Relaxed structures: ZnS

The amount of Co in ZnS was varied, by putting it in place of one Zn atom in cells of 32, 16 and 8 atoms. In each cell the atoms and the lattice relaxed.

ZnS (F-43m), relaxed in PBEsol+U (VASP):
{"group": "F-43m", "cell": {"a": 5.312}, "sites": [["S", "4c", 0.25, 0.25, 0.25], ["Zn", "4a", 0, 0, 0]]}

Co substituting for Zn in ZnS (F-43m), 6.25% Co, spin-polarized, relaxed in HSE06 (our DFT code):
{"group": "I-43m", "cell": {"a": 10.845}, "sites": [["Co", "2a", 0, 0, 0], ["S", "8c", 0.1242, 0.1242, 0.1242], ["S", "24g", 0.125, 0.3749, 0.3749], ["Zn", "6b", 0, 0, 0.5], ["Zn", "24g", 0.0001, 0.2498, 0.2498]]}

Co substituting for Zn in ZnS (F-43m), 6.25% Co, spin-polarized, relaxed in PBEsol (GPAW):
{"group": "I-43m", "cell": {"a": 10.693}, "sites": [["Co", "2a", 0, 0, 0], ["S", "8c", 0.1215, 0.1215, 0.1215], ["S", "24g", 0.125, 0.3746, 0.3746], ["Zn", "6b", 0, 0, 0.5], ["Zn", "24g", 0.0004, 0.249, 0.249]]}

Co substituting for Zn in ZnS (F-43m), 6.25% Co, spin-polarized, relaxed in r2SCAN (our DFT code):
{"group": "I-43m", "cell": {"a": 10.767}, "sites": [["Co", "2a", 0, 0, 0], ["S", "8c", 0.1232, 0.1232, 0.1232], ["S", "24g", 0.125, 0.3748, 0.3748], ["Zn", "6b", 0, 0, 0.5], ["Zn", "24g", 0.0002, 0.2495, 0.2495]]}

Co substituting for Zn in ZnS (F-43m), 6.25% Co, spin-polarized, relaxed in r2SCAN+rVV10 (our DFT code):
{"group": "I-43m", "cell": {"a": 10.724}, "sites": [["Co", "2a", 0, 0, 0], ["S", "8c", 0.1232, 0.1232, 0.1232], ["S", "24g", 0.125, 0.3748, 0.3748], ["Zn", "6b", 0, 0, 0.5], ["Zn", "24g", 0.0002, 0.2495, 0.2495]]}

Co substituting for Zn in ZnS (F-43m), 12.5% Co, spin-polarized, relaxed in HSE06 (our DFT code):
{"group": "F-43m", "cell": {"a": 10.84}, "sites": [["Co", "4a", 0, 0, 0], ["S", "16e", 0.1243, 0.1243, 0.1243], ["S", "16e", 0.125, 0.125, 0.625], ["Zn", "4b", 0, 0, 0.5], ["Zn", "24g", 0.0002, 0.25, 0.25]]}

Co substituting for Zn in ZnS (F-43m), 12.5% Co, spin-polarized, relaxed in PBEsol (GPAW):
{"group": "F-43m", "cell": {"a": 10.67}, "sites": [["Co", "4a", 0, 0, 0], ["S", "16e", 0.1223, 0.1223, 0.1223], ["S", "16e", 0.125, 0.125, 0.625], ["Zn", "4b", 0, 0, 0.5], ["Zn", "24g", 0.0005, 0.25, 0.25]]}

Co substituting for Zn in ZnS (F-43m), 12.5% Co, spin-polarized, relaxed in r2SCAN (our DFT code):
{"group": "F-43m", "cell": {"a": 10.755}, "sites": [["Co", "4a", 0, 0, 0], ["S", "16e", 0.1237, 0.1237, 0.1237], ["S", "16e", 0.125, 0.125, 0.625], ["Zn", "4b", 0, 0, 0.5], ["Zn", "24g", 0.0003, 0.25, 0.25]]}

Co substituting for Zn in ZnS (F-43m), 12.5% Co, spin-polarized, relaxed in r2SCAN+rVV10 (our DFT code):
{"group": "F-43m", "cell": {"a": 10.713}, "sites": [["Co", "4a", 0, 0, 0], ["S", "16e", 0.1236, 0.1236, 0.1236], ["S", "16e", 0.125, 0.125, 0.625], ["Zn", "4b", 0, 0, 0.5], ["Zn", "24g", 0.0003, 0.25, 0.25]]}

Co substituting for Zn in ZnS (F-43m), 25% Co, spin-polarized, relaxed in HSE06 (our DFT code):
{"group": "P-43m", "cell": {"a": 5.415}, "sites": [["Co", "1a", 0, 0, 0], ["S", "4e", 0.2487, 0.2487, 0.7513], ["Zn", "3c", 0, 0.5, 0.5]]}

Co substituting for Zn in ZnS (F-43m), 25% Co, spin-polarized, relaxed in PBEsol (GPAW):
{"group": "P-43m", "cell": {"a": 5.313}, "sites": [["Co", "1a", 0, 0, 0], ["S", "4e", 0.2447, 0.2447, 0.7553], ["Zn", "3c", 0, 0.5, 0.5]]}

Co substituting for Zn in ZnS (F-43m), 25% Co, spin-polarized, relaxed in r2SCAN (our DFT code):
{"group": "P-43m", "cell": {"a": 5.366}, "sites": [["Co", "1a", 0, 0, 0], ["S", "4e", 0.2473, 0.2473, 0.7527], ["Zn", "3c", 0, 0.5, 0.5]]}

Co substituting for Zn in ZnS (F-43m), 25% Co, spin-polarized, relaxed in PBEsol+U (VASP):
{"group": "P-43m", "cell": {"a": 5.306}, "sites": [["Co", "1a", 0, 0, 0], ["S", "4e", 0.2492, 0.2492, 0.7508], ["Zn", "3c", 0, 0.5, 0.5]]}

Co substituting for Zn in ZnS (F-43m), 25% Co, spin-polarized, relaxed in r2SCAN+rVV10 (our DFT code):
{"group": "P-43m", "cell": {"a": 5.345}, "sites": [["Co", "1a", 0, 0, 0], ["S", "4e", 0.2473, 0.2473, 0.7527], ["Zn", "3c", 0, 0.5, 0.5]]}
